CdSc2PbO6 (P-6m2)

This crystal was derived from ZnIn2SnO6 (P-6m2; itself made from ScGaO3 by substitution) by replacing Sn by Pb, then replacing In by Sc, then replacing Zn by Cd.

The geometry is from PBE (our DFT code, 420 eV cutoff) under symmetry constraints. Values from the machine-learned potential MACE-MPA-0 follow a separate relaxation.

Computing times, on virtual CPUs of a shared Intel Xeon (Granite Rapids) server
Method | k-points | One run
PBE (our DFT code) | 11×11×3 | 63 s on 1 CPU
r2SCAN (VASP) | 11×11×3 | not given
HSEsol (our DFT code) | 6×6×2 | 2.2 min on 2 CPUs
MACE-MPA-0 | n/a | under 1 s on 1 CPU
One run is the wall time to compute the 10-atom cell from scratch, at fixed geometry with those k-points, plus any analysis of its bands, orbitals and charges, which differs between methods.

A machine-learned potential finds that this structure, once disturbed, distorts and gains at least 112 meV per atom. The density of states is a broadened average over interpolated bands, and can be 20% or more from the value at the Fermi level itself.

data_CdSc2PbO6
_symmetry_space_group_name_H-M 'P-6m2'
_symmetry_Int_Tables_number 187
_cell_length_a 3.617
_cell_length_b 3.617
_cell_length_c 12.423
_cell_angle_alpha 90
_cell_angle_beta 90
_cell_angle_gamma 120
loop_
_atom_site_label
_atom_site_fract_x
_atom_site_fract_y
_atom_site_fract_z
O1 0.6667 0.3333 0.3078
O2 0 0 0.5
O3 0 0 0
O4 0.3333 0.6667 0.17
Cd1 0.6667 0.3333 0.5
Sc1 0 0 0.2638
Pb1 0.3333 0.6667 0

Property | Method and value
Formation energy (eV/atom) | PBE gives −1.942, MACE-MPA-0 gives −2.096
Volume per atom (Å³) | PBE gives 14.08, MACE-MPA-0 gives 14.08
Density of states at E_F (states/eV per atom) | PBE gives 0.11

It has no band gap in PBE, and the states at the Fermi level are mainly O p.

At 0 K, MACE-MPA-0 finds it unstable against strain.